Crystal record: WAsO4 (Amm2)

This crystal was built from MoBiO4 (Pnc2) by replacing Mo by W, then replacing Bi by As.

Method
r2SCAN: meta-GGA DFT, gave the structure
HSE06: hybrid DFT, relaxed for itself
PBEsol: plane-wave DFT, relaxed for itself
PET-OMAD-S: machine-learned potential, relaxed for itself

Computing times, on virtual CPUs of a shared Intel Xeon server
Method | k-points | One run
r2SCAN | 5×6×5 | 3.7 min on 1 CPU
PBEsol | 5×6×5 | 2.6 min on 1 CPU
r2SCAN (second run) | 5×6×5 | 2.7 min on 1 CPU
HSE06 | 5×6×5 | 3.1 min on 6 CPUs
HSE12s | 5×6×5 | 2.3 min on 8 CPUs
PET-OMAD-S | n/a | under 1 s on 1 CPU
One run is the wall time to compute the 12-atom cell from scratch, at fixed geometry with those k-points, plus any analysis of its bands, orbitals and charges, which differs between methods.

A machine-learned potential finds that this structure, once disturbed, distorts and gains at least 46 meV per atom. HSE06 tends to make a metal's bands too wide and its moments too large, so a GGA is often nearer to measurement. The density of states is a broadened average over interpolated bands, and can be 20% or more from the value at the Fermi level itself.

Properties
Property | r2SCAN | HSE06 | PBEsol | PET-OMAD-S
Formation energy (eV/atom) | −1.717 | −1.538 | −1.648 | n/a
Volume per atom (Å³) | 15.66 | 15.58 | 15.66 | 15.85
Bulk modulus (GPa) | n/a | n/a | 125 | n/a
Density of states within 0.4 eV of E_F (states/eV per atom) | 0.38 | 0.30 | 0.40 | n/a

It has no band gap in r2SCAN, and the states at the Fermi level are mainly As p, W d and O p. It has none in HSE06 or HSE12s either.

Stability
At 0 K, r2SCAN finds no imaginary vibration at the zone centre, though PET-OMAD-S finds it unstable, with imaginary vibration at the zone centre (down to 127i cm⁻¹).

Structure
The crystal is orthorhombic (Amm2). Its 12-atom cell in fractional coordinates:
a, b, c = 6.497, 5.349, 5.407 Å; α, β, γ = 90°, 90°, 90°
O 0.1975 0 0.3403
O 0.8025 0 0.3403
O 0.8025 0.5 0.8403
O 0.1975 0.5 0.8403
O 0.5 0.7505 0.0916
O 0.5 0.2495 0.0916
O 0.5 0.2505 0.5916
O 0.5 0.7495 0.5916
W 0.5 0 0.3433
W 0.5 0.5 0.8433
As 0 0 0.128
As 0 0.5 0.628